Relaxed structures: SiC

Biaxial strain was applied to SiC in the (0001) plane. Positive strain is tensile. The atoms and the rest of the lattice relaxed, so that the only stress is the imposed one.

SiC (P63mc), -3% biaxial strain in the (0001) plane, relaxed in PBE (VASP):
{"group": "P6_3mc", "cell": {"a": 3.001, "c": 10.19}, "sites": [["C", "2a", 0, 0, 0.0014], ["C", "2b", "1/3", "2/3", 0.2509], ["Si", "2a", 0, 0, 0.1868], ["Si", "2b", "1/3", "2/3", 0.4369]]}

SiC (P63mc), -3% biaxial strain in the (0001) plane, relaxed in PBEsol+D3 (GPAW):
{"group": "P6_3mc", "cell": {"a": 2.986, "c": 10.148}, "sites": [["C", "2a", 0, 0, 0.0015], ["C", "2b", "1/3", "2/3", 0.2511], ["Si", "2a", 0, 0, 0.1867], ["Si", "2b", "1/3", "2/3", 0.4367]]}

SiC (P63mc), -1.5% biaxial strain in the (0001) plane, relaxed in PBE (VASP):
{"group": "P6_3mc", "cell": {"a": 3.047, "c": 10.158}, "sites": [["C", "2a", 0, 0, 0.0009], ["C", "2b", "1/3", "2/3", 0.2503], ["Si", "2a", 0, 0, 0.1874], ["Si", "2b", "1/3", "2/3", 0.4374]]}

SiC (P63mc), -1.5% biaxial strain in the (0001) plane, relaxed in PBEsol+D3 (GPAW):
{"group": "P6_3mc", "cell": {"a": 3.032, "c": 10.111}, "sites": [["C", "2a", 0, 0, 0.0009], ["C", "2b", "1/3", "2/3", 0.2504], ["Si", "2a", 0, 0, 0.1873], ["Si", "2b", "1/3", "2/3", 0.4373]]}

SiC (P63mc), +1.5% biaxial strain in the (0001) plane, relaxed in PBEsol+D3 (GPAW):
{"group": "P6_3mc", "cell": {"a": 3.124, "c": 10.043}, "sites": [["C", "2a", 0, 0, 0], ["C", "2b", "1/3", "2/3", 0.2493], ["Si", "2a", 0, 0, 0.1884], ["Si", "2b", "1/3", "2/3", 0.4383]]}

SiC (P63mc), +3% biaxial strain in the (0001) plane, relaxed in PBE (VASP):
{"group": "P6_3mc", "cell": {"a": 3.187, "c": 10.075}, "sites": [["C", "2a", 0, 0, 0.4998], ["C", "2b", "1/3", "2/3", 0.249], ["Si", "2a", 0, 0, 0.1887], ["Si", "2b", "1/3", "2/3", 0.4385]]}

SiC (P63mc), +3% biaxial strain in the (0001) plane, relaxed in PBEsol+D3 (GPAW):
{"group": "P6_3mc", "cell": {"a": 3.171, "c": 10.013}, "sites": [["C", "2a", 0, 0, 0.4996], ["C", "2b", "1/3", "2/3", 0.2488], ["Si", "2a", 0, 0, 0.1888], ["Si", "2b", "1/3", "2/3", 0.4387]]}

SiC (P63mc), +3% biaxial strain in the (0001) plane, other dimensions held, relaxed in PBE (VASP):
{"group": "P6_3mc", "cell": {"a": 3.187, "c": 10.129}, "sites": [["C", "2a", 0, 0, 0.4999], ["C", "2b", "1/3", "2/3", 0.2491], ["Si", "2a", 0, 0, 0.1885], ["Si", "2b", "1/3", "2/3", 0.4384]]}

SiC (P63mc), +3% biaxial strain in the (0001) plane, other dimensions held, relaxed in PBEsol+D3 (GPAW):
{"group": "P6_3mc", "cell": {"a": 3.171, "c": 10.076}, "sites": [["C", "2a", 0, 0, 0.4998], ["C", "2b", "1/3", "2/3", 0.249], ["Si", "2a", 0, 0, 0.1886], ["Si", "2b", "1/3", "2/3", 0.4385]]}
